Relaxed structures: Pd3Ge4

Films of Pd3Ge4 with (11-20) faces were cut to different thicknesses. Each has the bulk's composition, and bare surfaces. The in-plane lattice was held at the bulk's, and all atoms relaxed.

Pd3Ge4 (R-3m), relaxed in PBEsol:
{"group": "R-3m", "cell": {"a": 3.927, "c": 26.95}, "sites": [["Ge", "6c", 0, 0, 0.1958], ["Ge", "6c", 0, 0, 0.3803], ["Pd", "3a", 0, 0, 0], ["Pd", "6c", 0, 0, 0.099]]}

The (11-20) surface of Pd3Ge4 (R-3m), 3.9 Å film, relaxed in r2SCAN:
14
Lattice="9.3485 0.0141 0 -1.6688 6.6134 0 0 0 14.9633" pbc="T T F"
Ge 3.431 1.929 6.417
Ge 4.249 4.699 6.417
Pd 5.776 2.738 6.493
Pd 1.903 3.889 6.493
Ge 7.48 1.06 6.808
Ge 0.2 5.568 6.808
Pd -0.834 3.307 7.029
Pd 0 0 7.934
Ge 1.034 2.261 8.155
Ge 6.645 4.367 8.155
Pd 2.738 0.582 8.471
Ge 5.083 1.392 8.546
Ge 2.596 5.236 8.546
Pd 4.942 6.045 8.471

The (11-20) surface of Pd3Ge4 (R-3m), 3.9 Å film, relaxed in PBEsol:
14
Lattice="9.2653 -0.0001 0 -1.664 6.5944 0 0 0 14.9633" pbc="T T F"
Ge 3.38 1.911 6.418
Ge 4.221 4.683 6.418
Pd 5.722 2.712 6.481
Pd 1.88 3.882 6.481
Ge 7.418 1.031 6.804
Ge 0.184 5.563 6.804
Pd -0.832 3.297 7.001
Pd 0 0 7.962
Ge 1.016 2.266 8.159
Ge 6.586 4.328 8.159
Pd 2.712 0.585 8.482
Ge 5.053 1.386 8.545
Ge 2.548 5.208 8.545
Pd 4.89 6.009 8.482

The (11-20) surface of Pd3Ge4 (R-3m), 5.9 Å film, relaxed in r2SCAN:
21
Lattice="9.3485 0.0141 0 -1.6688 6.6134 0 0 0 16.9265" pbc="T T F"
Ge 3.43 1.989 6.334
Ge 4.25 4.639 6.334
Pd 5.852 2.745 6.574
Pd 1.827 3.883 6.574
Ge 7.687 0.999 6.74
Ge -0.008 5.629 6.74
Pd -0.834 3.307 6.985
Pd 0 0 8.463
Pd 2.691 0.556 8.463
Ge 5.047 1.416 8.463
Ge 0.973 2.436 8.463
Ge 6.707 4.191 8.463
Ge 2.633 5.211 8.463
Pd 4.989 6.071 8.463
Pd -0.834 3.307 9.942
Ge 7.687 0.999 10.186
Ge -0.008 5.629 10.186
Pd 5.852 2.745 10.352
Pd 1.827 3.883 10.352
Ge 3.43 1.989 10.593
Ge 4.25 4.639 10.593

The (11-20) surface of Pd3Ge4 (R-3m), 5.9 Å film, relaxed in PBEsol:
21
Lattice="9.2653 -0.0001 0 -1.664 6.5944 0 0 0 16.9265" pbc="T T F"
Ge 3.377 1.964 6.343
Ge 4.225 4.631 6.343
Pd 5.791 2.718 6.557
Pd 1.81 3.876 6.557
Ge 7.613 0.984 6.748
Ge -0.012 5.611 6.748
Pd -0.832 3.297 7.009
Pd 0 0 8.463
Pd 2.669 0.57 8.463
Ge 5.027 1.401 8.463
Ge 0.985 2.436 8.463
Ge 6.616 4.158 8.463
Ge 2.574 5.193 8.463
Pd 4.933 6.025 8.463
Pd -0.832 3.297 9.918
Ge 7.613 0.984 10.179
Ge -0.012 5.611 10.179
Pd 5.791 2.718 10.37
Pd 1.81 3.876 10.37
Ge 3.377 1.964 10.583
Ge 4.225 4.631 10.583

The (11-20) surface of Pd3Ge4 (R-3m), 7.9 Å film, relaxed in r2SCAN:
28
Lattice="9.3485 0.0141 0 -1.6688 6.6134 0 0 0 18.8898" pbc="T T F"
Ge 3.464 2.013 6.278
Ge 4.216 4.615 6.278
Pd 5.869 2.774 6.631
Pd 1.811 3.854 6.631
Ge 7.653 0.99 6.711
Ge 0.027 5.637 6.711
Pd -0.834 3.307 6.89
Pd 0 0 8.379
Pd 2.641 0.61 8.422
Ge 5.085 1.36 8.429
Ge 2.595 5.268 8.429
Pd 5.039 6.018 8.422
Ge 0.798 2.471 8.527
Ge 6.882 4.156 8.527
Ge 7.716 0.849 10.363
Ge -0.036 5.778 10.363
Ge 3.429 1.961 10.461
Pd 5.873 2.711 10.467
Pd -0.834 3.307 10.511
Pd 1.807 3.917 10.467
Ge 4.25 4.667 10.461
Pd 0 0 12
Ge 0.861 2.33 12.179
Ge 6.819 4.297 12.179
Pd 2.645 0.547 12.259
Pd 5.034 6.081 12.259
Ge 5.05 1.308 12.612
Ge 2.629 5.319 12.612

The (11-20) surface of Pd3Ge4 (R-3m), 7.9 Å film, relaxed in PBEsol:
28
Lattice="9.2653 -0.0001 0 -1.664 6.5944 0 0 0 18.8898" pbc="T T F"
Ge 3.409 1.988 6.301
Ge 4.193 4.606 6.301
Pd 5.81 2.75 6.607
Pd 1.791 3.845 6.607
Ge 7.587 0.971 6.719
Ge 0.015 5.623 6.719
Pd -0.832 3.297 6.896
Pd 0 0 8.393
Pd 2.623 0.617 8.421
Ge 5.066 1.355 8.435
Ge 2.535 5.239 8.435
Pd 4.979 5.977 8.421
Ge 0.797 2.469 8.532
Ge 6.804 4.125 8.532
Ge 7.636 0.828 10.358
Ge -0.035 5.767 10.358
Ge 3.367 1.942 10.455
Pd 5.811 2.68 10.469
Pd -0.832 3.297 10.496
Pd 1.791 3.914 10.469
Ge 4.234 4.653 10.455
Pd 0 0 11.993
Ge 0.847 2.326 12.171
Ge 6.755 4.269 12.171
Pd 2.623 0.547 12.283
Pd 4.978 6.047 12.283
Ge 5.025 1.309 12.589
Ge 2.577 5.285 12.589

The (11-20) surface of Pd3Ge4 (R-3m), 9.8 Å film, relaxed in r2SCAN:
35
Lattice="9.3485 0.0141 0 -1.6688 6.6134 0 0 0 20.8531" pbc="T T F"
Ge 3.409 1.942 6.366
Ge 4.27 4.686 6.366
Pd 5.841 2.743 6.577
Pd 1.839 3.885 6.577
Ge 7.61 0.952 6.687
Ge 0.069 5.675 6.687
Pd -0.834 3.307 6.883
Pd 0 0 8.346
Ge 5.085 1.344 8.41
Ge 2.595 5.284 8.41
Ge 0.835 2.473 8.47
Ge 6.845 4.155 8.47
Pd 2.618 0.573 8.566
Pd 5.062 6.055 8.566
Ge 7.946 0.857 10.427
Ge 3.438 2.02 10.427
Pd 5.882 2.735 10.427
Pd -0.834 3.307 10.427
Pd 1.797 3.892 10.427
Ge 4.242 4.607 10.427
Ge -0.267 5.771 10.427
Pd 2.618 0.573 12.287
Pd 5.062 6.055 12.287
Ge 5.085 1.344 12.443
Ge 0.835 2.473 12.384
Ge 6.845 4.155 12.384
Ge 2.595 5.284 12.443
Pd 0 0 12.507
Pd -0.834 3.307 13.97
Ge 7.61 0.952 14.166
Ge 0.069 5.675 14.166
Pd 5.841 2.743 14.276
Pd 1.839 3.885 14.276
Ge 3.409 1.942 14.487
Ge 4.27 4.686 14.487

The (11-20) surface of Pd3Ge4 (R-3m), 9.8 Å film, relaxed in PBEsol:
35
Lattice="9.2653 -0.0001 0 -1.664 6.5944 0 0 0 20.8531" pbc="T T F"
Ge 3.359 1.932 6.383
Ge 4.242 4.662 6.383
Pd 5.788 2.718 6.569
Pd 1.814 3.876 6.569
Ge 7.558 0.942 6.695
Ge 0.043 5.652 6.695
Pd -0.832 3.297 6.882
Pd 0 0 8.359
Ge 5.063 1.338 8.423
Ge 2.538 5.256 8.423
Pd 2.599 0.58 8.547
Ge 0.818 2.47 8.483
Ge 6.783 4.125 8.483
Pd 5.002 6.014 8.547
Ge 7.857 0.834 10.427
Ge 3.369 1.998 10.427
Pd 5.824 2.703 10.427
Pd -0.832 3.297 10.427
Pd 1.777 3.891 10.427
Ge 4.232 4.596 10.427
Ge -0.256 5.76 10.427
Pd 2.599 0.58 12.306
Pd 5.002 6.014 12.306
Ge 5.063 1.338 12.43
Ge 0.818 2.47 12.37
Ge 6.783 4.125 12.37
Ge 2.538 5.256 12.43
Pd 0 0 12.494
Pd -0.832 3.297 13.971
Ge 7.558 0.942 14.158
Ge 0.043 5.652 14.158
Pd 5.788 2.718 14.284
Pd 1.814 3.876 14.284
Ge 3.359 1.932 14.47
Ge 4.242 4.662 14.47
